Relaxed structures from a DFT study of Li on Hf's site in HfO2 (P21/c)

They can include metastable forms, forms that only their symmetry keeps from distorting, and reference structures, such as a clean host or a free molecule. Many lattices were held, and may come from another functional.

A supercell with the defect (23 Hf, 1 Li and 48 O atoms, charge -3), relaxed in r2SCAN:
72
Lattice="5.95 -5.1583 -5.2013 5.95 5.1583 -5.2013 9.3195 0 5.1823" pbc="T T T"
Li 12.986 0.161 -8.851
O 11.087 1.398 -7.823
O 11.636 -1.415 -7.661
O 8.392 0.822 -6.981
O 13.527 0.857 -6.885
Hf 10.198 -0.201 -6.767
Hf 15.162 -0.217 -6.789
Hf 12.349 2.307 -6.324
Hf 7.254 2.387 -6.274
Hf 7.288 -2.846 -6.224
O 14.076 -1.76 -6.017
O 8.998 -1.715 -6.043
O 9.011 3.402 -6.042
O 10.806 1.214 -5.285
O 15.886 1.258 -5.319
O 6.167 3.858 -5.182
O 11.308 -1.261 -5.087
O 16.364 -1.256 -5.097
O 6.205 -1.24 -5.096
O 7.994 -3.381 -4.405
O 7.997 1.729 -4.39
O 13.072 1.752 -4.356
Hf 9.664 -2.39 -4.155
Hf 14.821 -2.375 -4.128
Hf 9.722 2.818 -4.116
Hf 14.806 2.797 -4.144
Hf 6.835 0.213 -3.697
Hf 11.913 0.211 -3.691
Hf 17.004 0.216 -3.691
O 18.718 -0.841 -3.464
O 13.647 -0.854 -3.437
O 8.578 -0.823 -3.427
O 8.65 4.277 -3.405
O 10.372 -3.824 -2.725
O 5.277 1.29 -2.734
O 10.354 1.335 -2.708
O 15.423 1.337 -2.725
O 5.824 -1.326 -2.507
O 10.858 -1.323 -2.488
O 15.927 -1.346 -2.502
O 10.941 3.818 -2.498
O 12.663 -4.303 -1.801
O 2.51 0.827 -1.798
O 7.574 0.857 -1.791
O 12.662 0.857 -1.796
Hf 4.227 -0.246 -1.54
Hf 9.293 -0.216 -1.531
Hf 14.381 -0.235 -1.525
Hf 11.498 -2.805 -1.095
Hf 6.385 2.369 -1.096
Hf 11.509 2.38 -1.088
O 8.129 -1.718 -0.827
O 13.186 -1.698 -0.834
O 13.187 3.47 -0.829
O 14.914 -3.815 -0.249
O 4.847 1.236 -0.129
O 9.941 1.248 -0.128
O 15.015 1.23 -0.13
O 5.345 -1.249 0.092
O 10.433 -1.241 0.087
O 12.22 -3.431 0.801
O 7.146 1.716 0.821
O 12.26 1.729 0.796
Hf 14.013 -2.45 1.067
Hf 14.01 2.854 1.058
Hf 5.978 0.204 1.522
Hf 11.114 0.21 1.488
O 12.821 -0.882 1.758
O 7.719 -0.842 1.773
O 9.543 1.3 2.438
O 10.031 -1.336 2.656
Hf 8.476 -0.206 3.691

A supercell with the defect (47 Hf, 1 Li and 96 O atoms, charge -3), relaxed in r2SCAN:
144
Lattice="-4.2297 10.3166 -5.1886 -4.2297 -10.3166 -5.1886 -6.8102 0 10.3962" pbc="T T T"
Li -7.381 0.163 -8.828
O -8.728 -1.421 -7.636
O -6.836 -4.306 -6.98
O -6.846 0.854 -6.843
Hf -10.148 -0.198 -6.744
Hf -8.016 -2.796 -6.287
Hf -8.01 2.32 -6.299
O -6.285 -1.76 -5.996
O -6.28 3.442 -6.005
O -4.598 -8.971 -5.41
O -4.48 -3.904 -5.298
O -4.463 1.259 -5.289
O -4.482 6.384 -5.299
O -9.574 1.238 -5.243
O -9.06 -1.249 -5.059
O -7.272 -3.438 -4.356
O -7.261 6.892 -4.37
O -7.299 1.764 -4.322
Hf -5.49 -7.598 -4.096
Hf -10.629 -2.359 -4.115
Hf -5.55 -2.361 -4.115
Hf -5.555 2.781 -4.12
Hf -5.497 8.007 -4.111
Hf -8.407 -4.958 -3.666
Hf -3.343 -4.938 -3.678
Hf -8.439 0.223 -3.662
Hf -3.345 0.211 -3.68
Hf -8.419 5.385 -3.68
Hf -3.34 5.37 -3.683
O -6.699 -6.032 -3.397
O -11.786 -0.85 -3.403
O -6.714 -0.843 -3.411
O -6.708 4.312 -3.411
O -9.987 -3.834 -2.704
O -4.91 -3.826 -2.704
O -10.005 1.336 -2.673
O -4.927 1.317 -2.706
O -4.908 6.44 -2.722
O -5.051 -8.908 -2.595
O -4.368 -6.462 -2.49
O -9.5 -1.335 -2.474
O -4.423 -1.332 -2.485
O -9.496 3.829 -2.479
O -4.417 3.807 -2.489
O -7.693 -4.321 -1.765
O -2.602 -4.287 -1.78
O -12.781 0.836 -1.773
O -7.713 0.837 -1.751
O -2.629 0.853 -1.792
O -7.697 6.003 -1.771
Hf -5.959 -5.39 -1.524
Hf -11.072 -0.225 -1.495
Hf -5.981 -0.214 -1.513
Hf -5.968 4.941 -1.524
Hf -8.867 -2.808 -1.072
Hf -3.763 -2.787 -1.067
Hf -8.874 2.368 -1.057
Hf -3.759 2.36 -1.074
Hf -8.844 7.529 -1.067
O -7.137 -6.89 -0.806
O -12.209 -1.755 -0.822
O -7.14 -1.743 -0.82
O -2.11 -1.675 -0.803
O -7.14 3.423 -0.818
O -2.089 3.468 -0.806
O -7.141 8.592 -0.803
O -10.404 -3.938 -0.107
O -5.341 -3.905 -0.107
O -10.427 1.239 -0.089
O -5.349 1.252 -0.109
O -10.425 6.411 -0.096
O -5.339 6.405 -0.114
O -9.926 -6.421 0.128
O -4.85 -6.394 0.112
O -9.919 -1.256 0.113
O -4.86 -1.242 0.114
O -9.921 3.913 0.115
O -4.852 3.914 0.114
O -8.124 -8.578 0.829
O -13.215 -3.448 0.822
O -8.131 -3.43 0.83
O -8.131 1.731 0.83
O -3.06 1.737 0.824
O -13.235 1.793 0.825
O -8.126 6.881 0.827
Hf -6.394 -7.52 1.088
Hf -6.409 -2.368 1.082
Hf -11.509 -2.34 1.109
Hf -11.565 2.765 1.081
Hf -6.41 2.793 1.081
Hf -9.3 -4.951 1.538
Hf -9.308 0.206 1.538
Hf -4.198 0.218 1.524
Hf -9.306 5.369 1.538
O -7.562 -5.997 1.781
O -12.567 -0.874 1.81
O -7.557 -0.84 1.774
O -2.505 -0.847 1.775
O -7.571 4.307 1.781
O -12.638 4.354 1.784
O -10.86 -3.83 2.505
O -5.759 -3.826 2.488
O -10.843 1.338 2.509
O -5.778 1.333 2.485
O -10.858 6.507 2.504
O -10.365 -6.495 2.726
O -10.271 -1.338 2.721
O -5.276 -1.337 2.707
O -10.359 3.838 2.734
O -5.273 3.822 2.713
O -10.341 8.996 2.681
O -8.553 -4.298 3.424
O -3.502 0.824 3.43
O -8.541 0.86 3.418
O -8.562 5.999 3.421
Hf -12.017 -0.21 3.631
Hf -11.929 -5.39 3.701
Hf -6.832 -5.374 3.687
Hf -6.83 -0.214 3.675
Hf -11.927 4.94 3.694
Hf -6.848 4.942 3.683
Hf -9.729 -2.78 4.123
Hf -9.731 2.357 4.126
Hf -4.621 2.355 4.115
Hf -9.746 7.559 4.141
Hf -9.725 -8.003 4.195
O -7.986 -6.878 4.359
O -7.988 -1.724 4.384
O -7.994 3.425 4.389
O -6.187 1.245 5.077
O -10.836 9.009 5.223
O -10.792 -6.384 5.315
O -10.798 -1.254 5.317
O -5.692 -1.247 5.296
O -10.781 3.899 5.319
O -8.987 -3.416 6.02
O -8.971 1.712 6.015
Hf -7.265 -2.352 6.282
Hf -7.254 2.786 6.292
Hf -5.054 0.216 6.709
O -8.433 -0.857 6.988
O -8.43 4.288 6.988
O -6.61 1.309 7.654
Hf -7.672 -0.202 8.911

A supercell with the defect (23 Hf, 1 Li and 48 O atoms, charge -3), relaxed in HSE06:
72
Lattice="5.9533 -5.1465 -5.1997 5.9533 5.1465 -5.1997 9.3196 0 5.1751" pbc="T T T"
Li 13.028 0.178 -8.846
O 11.092 1.399 -7.818
O 11.622 -1.416 -7.655
O 8.398 0.834 -6.993
O 13.546 0.878 -6.904
Hf 10.195 -0.197 -6.769
Hf 15.167 -0.214 -6.79
Hf 12.354 2.303 -6.323
Hf 7.254 2.383 -6.27
Hf 7.29 -2.836 -6.223
O 8.989 -1.693 -6.029
O 14.068 -1.738 -6.003
O 9.004 3.408 -6.028
O 10.817 1.212 -5.286
O 15.897 1.259 -5.322
O 6.157 3.844 -5.186
O 11.302 -1.259 -5.084
O 16.358 -1.253 -5.098
O 6.198 -1.238 -5.092
O 8.008 -3.383 -4.423
O 8.006 1.712 -4.404
O 13.083 1.735 -4.372
Hf 9.665 -2.381 -4.159
Hf 14.82 -2.368 -4.133
Hf 9.721 2.811 -4.119
Hf 14.807 2.793 -4.148
Hf 6.836 0.214 -3.695
Hf 11.916 0.212 -3.69
Hf 17.007 0.218 -3.693
O 18.71 -0.849 -3.457
O 13.639 -0.865 -3.424
O 8.57 -0.833 -3.414
O 8.644 4.252 -3.391
O 10.38 -3.815 -2.729
O 5.283 1.285 -2.736
O 10.363 1.331 -2.712
O 15.43 1.334 -2.731
O 5.816 -1.319 -2.505
O 10.852 -1.315 -2.487
O 15.921 -1.339 -2.505
O 10.935 3.814 -2.498
O 12.671 -4.279 -1.818
O 2.516 0.839 -1.811
O 7.582 0.871 -1.808
O 12.67 0.869 -1.811
Hf 4.224 -0.245 -1.543
Hf 9.291 -0.213 -1.535
Hf 14.38 -0.233 -1.53
Hf 11.5 -2.796 -1.096
Hf 6.384 2.364 -1.096
Hf 11.51 2.376 -1.09
O 8.119 -1.696 -0.814
O 13.178 -1.68 -0.823
O 13.175 3.479 -0.818
O 14.919 -3.799 -0.262
O 4.852 1.236 -0.133
O 9.948 1.249 -0.134
O 15.022 1.229 -0.137
O 5.334 -1.246 0.093
O 10.424 -1.238 0.084
O 12.227 -3.434 0.783
O 7.153 1.699 0.803
O 12.267 1.715 0.778
Hf 14.011 -2.444 1.059
Hf 14.006 2.849 1.05
Hf 5.976 0.205 1.52
Hf 11.114 0.21 1.484
O 7.708 -0.852 1.783
O 12.812 -0.89 1.764
O 9.548 1.297 2.429
O 10.022 -1.329 2.65
Hf 8.471 -0.204 3.683

A supercell with the defect (23 Hf, 1 Li and 48 O atoms, charge -3), relaxed in PBEsol:
72
Lattice="5.9388 -5.1564 -5.1834 5.9388 5.1564 -5.1834 9.2859 0 5.1461" pbc="T T T"
Li 12.955 0.174 -8.82
O 11.058 1.399 -7.794
O 11.618 -1.412 -7.648
O 8.368 0.807 -6.942
Hf 15.132 -0.221 -6.771
O 13.482 0.835 -6.842
Hf 10.18 -0.206 -6.746
Hf 12.312 2.303 -6.306
Hf 7.233 2.382 -6.252
Hf 7.266 -2.847 -6.204
O 14.051 -1.781 -6.024
O 8.984 -1.731 -6.041
O 8.996 3.388 -6.037
O 10.77 1.216 -5.266
O 15.838 1.257 -5.304
O 6.158 3.859 -5.17
O 11.282 -1.255 -5.087
O 6.196 -1.235 -5.09
O 16.324 -1.249 -5.104
O 7.963 -3.361 -4.375
O 7.968 1.749 -4.362
O 13.025 1.773 -4.334
Hf 9.643 -2.381 -4.147
Hf 14.784 -2.368 -4.128
Hf 9.701 2.827 -4.108
Hf 14.77 2.804 -4.143
Hf 6.812 0.221 -3.688
Hf 11.876 0.219 -3.687
Hf 16.953 0.224 -3.693
O 13.618 -0.833 -3.455
O 18.67 -0.827 -3.484
O 8.562 -0.801 -3.437
O 8.636 4.304 -3.418
O 10.337 -3.818 -2.714
O 5.255 1.295 -2.718
O 10.319 1.338 -2.699
O 15.374 1.341 -2.721
O 5.811 -1.328 -2.512
O 10.83 -1.324 -2.5
O 15.888 -1.346 -2.518
O 10.914 3.814 -2.508
O 12.617 -4.318 -1.792
O 2.495 0.812 -1.778
O 7.54 0.838 -1.776
O 12.616 0.84 -1.788
Hf 4.219 -0.25 -1.539
Hf 9.269 -0.22 -1.536
Hf 14.344 -0.238 -1.538
Hf 11.458 -2.808 -1.102
Hf 6.358 2.363 -1.098
Hf 11.467 2.373 -1.097
O 13.153 -1.712 -0.861
O 13.153 3.454 -0.857
O 8.111 -1.735 -0.85
O 14.865 -3.817 -0.257
O 4.823 1.235 -0.124
O 9.903 1.245 -0.13
O 14.961 1.23 -0.14
O 5.334 -1.245 0.076
O 10.405 -1.237 0.065
O 12.173 -3.41 0.798
O 7.11 1.739 0.825
O 12.213 1.745 0.79
Hf 13.974 -2.44 1.043
Hf 13.967 2.856 1.033
Hf 5.948 0.212 1.507
Hf 11.071 0.217 1.468
O 12.785 -0.864 1.718
O 7.699 -0.82 1.737
O 9.504 1.305 2.424
O 9.999 -1.336 2.623
Hf 8.448 -0.208 3.661
